Computed properties of Ru2AgCu5 (P4/mmm)

This crystal was modelled from Pt2AgCu5 (P4/mmm; itself made from PtCu3 by substitution) by replacing Pt by Ru.

The geometry is from r2SCAN (our DFT code, 500 eV cutoff) under symmetry constraints. Single-point runs followed with the hybrid HSE06 (our DFT code) and the hybrid HISS+SOC (our DFT code). Values from PBEsol (our DFT code) follow a separate relaxation.

Computing times, on virtual CPUs of a shared Intel Xeon server
Method | k-points | One run
r2SCAN (our DFT code) | 10×10×6 | 2.4 min on 1 CPU
r2SCAN (VASP) | 10×10×6 | not given
PBEsol (our DFT code) | 10×10×6 | 84 s on 1 CPU
MS1 (VASP) | 10×10×6 | not given
r2SCAN+SOC (our DFT code) | 10×10×6 | 3 min on 2 CPUs
HSE06 (our DFT code) | 8×8×5 | 2.4 min on 6 CPUs
HISS+SOC (our DFT code) | 8×8×5 | 7.2 min on 16 CPUs
One run is the wall time to compute the 8-atom cell from scratch, at fixed geometry with those k-points, plus any analysis of its bands, orbitals and charges, which differs between methods.

The cell's proportions changed by 57% as it relaxed. A machine-learned potential finds that this structure, once disturbed, distorts and gains at least 49 meV per atom. HSE06 tends to make a metal's bands too wide and its moments too large, so a GGA is often nearer to measurement. HISS+SOC tends to make a metal's bands too wide and its moments too large, so a GGA is often nearer to measurement. HISS is a doubly range-separated hybrid on PBE, with exact exchange only at middle range. The density of states is a broadened average over interpolated bands, and can be 20% or more from the value at the Fermi level itself.

The crystal is tetragonal, P4/mmm (No. 123), with a = 4.451 Å, c = 5.190 Å. Its sites are Cu 4i (0, 1/2, 0.241), 1c (1/2, 1/2, 0); Ag 1d (1/2, 1/2, 1/2); Ru 1a (0, 0, 0), 1b (0, 0, 1/2).

Property | Method and value
Formation energy (eV/atom) | r2SCAN gives 0.283, PBEsol gives 0.290
Volume per atom (Å³) | r2SCAN gives 12.85, PBEsol gives 12.66
Density of states at E_F (states/eV per atom) | r2SCAN gives 0.49, HSE06 gives 0.33, PBEsol gives 0.57, HISS+SOC gives 0.27
Highest phonon at Γ (cm⁻¹) | PBEsol gives 249

It has no band gap in r2SCAN, and the states at the Fermi level are mainly Ru d. It has none in HSE06 or HISS+SOC either.

At 0 K, PBEsol finds it unstable against strain. In r2SCAN it is unstable against its elements.